Relaxed structures: LiBSe2

In LiBSe2, a fraction x of the Se atoms was replaced by S. Every composition used one cell of 8 atoms with 4 of these sites, and the atoms and the lattice relaxed.

LiBSe2 (I-42d), relaxed in rMS-RPBEl (VASP):
{"group": "I-42d", "cell": {"a": 5.743, "c": 8.848}, "sites": [["B", "4b", 0, 0, 0.5], ["Li", "4a", 0, 0, 0], ["Se", "8d", 0.18, 0.75, 0.625]]}

Li2B2Se3S (C2), relaxed in PBEsol (our DFT code):
{"group": "C2", "cell": {"a": 10.003, "b": 5.655, "c": 5.544, "beta": 122.03}, "sites": [["B", "4c", 0.1213, 0.3669, 0.381], ["Li", "4c", 0.1122, 0.8877, 0.8539], ["S", "2b", 0, 0.1981, 0.5], ["Se", "2a", 0, 0.5513, 0], ["Se", "4c", 0.2496, 0.6207, 0.6872]]}

Li2B2Se3S (C2), relaxed in r2SCAN (our DFT code):
{"group": "C2", "cell": {"a": 10.145, "b": 5.659, "c": 5.555, "beta": 121.6}, "sites": [["B", "4c", 0.1212, 0.367, 0.3808], ["Li", "4c", 0.114, 0.8873, 0.856], ["S", "2b", 0, 0.1982, 0.5], ["Se", "2a", 0, 0.5515, 0], ["Se", "4c", 0.2497, 0.6208, 0.6867]]}

Li2B2Se3S (C2), relaxed in rMS-RPBEl (VASP):
{"group": "C2", "cell": {"a": 10.212, "b": 5.711, "c": 5.606, "beta": 121.63}, "sites": [["B", "4c", 0.121, 0.3666, 0.3812], ["Li", "4c", 0.1141, 0.8883, 0.8573], ["S", "2b", 0, 0.2002, 0.5], ["Se", "2a", 0, 0.5478, 0], ["Se", "4c", 0.2493, 0.6211, 0.6832]]}

Li2B2SeS3 (C2), relaxed in HSE06 (our DFT code):
{"group": "C2", "cell": {"a": 9.843, "b": 5.362, "c": 5.478, "beta": 122.02}, "sites": [["B", "4c", 0.1286, 0.6332, 0.8872], ["Li", "4c", 0.1372, 0.1115, 0.3778], ["S", "2a", 0, 0.8094, 0], ["S", "4c", 0.2496, 0.3803, 0.1733], ["Se", "2b", 0, 0.4409, 0.5]]}

Li2B2SeS3 (C2), relaxed in PBEsol (our DFT code):
{"group": "C2", "cell": {"a": 9.727, "b": 5.378, "c": 5.501, "beta": 122.6}, "sites": [["B", "4c", 0.1286, 0.6334, 0.8874], ["Li", "4c", 0.1391, 0.111, 0.3793], ["S", "2a", 0, 0.8101, 0], ["S", "4c", 0.2497, 0.3805, 0.1735], ["Se", "2b", 0, 0.4401, 0.5]]}

Li2B2SeS3 (C2), relaxed in r2SCAN (our DFT code):
{"group": "C2", "cell": {"a": 9.85, "b": 5.39, "c": 5.508, "beta": 122.17}, "sites": [["B", "4c", 0.1287, 0.6332, 0.8875], ["Li", "4c", 0.1375, 0.1115, 0.3782], ["S", "2a", 0, 0.8095, 0], ["S", "4c", 0.2496, 0.3802, 0.1732], ["Se", "2b", 0, 0.4406, 0.5]]}

LiBS2 (I-42d), relaxed in rMS-RPBEl (VASP):
{"group": "I-42d", "cell": {"a": 5.409, "c": 8.257}, "sites": [["B", "4b", 0, 0, 0.5], ["Li", "4a", 0, 0, 0], ["S", "8d", 0.1749, 0.75, 0.625]]}
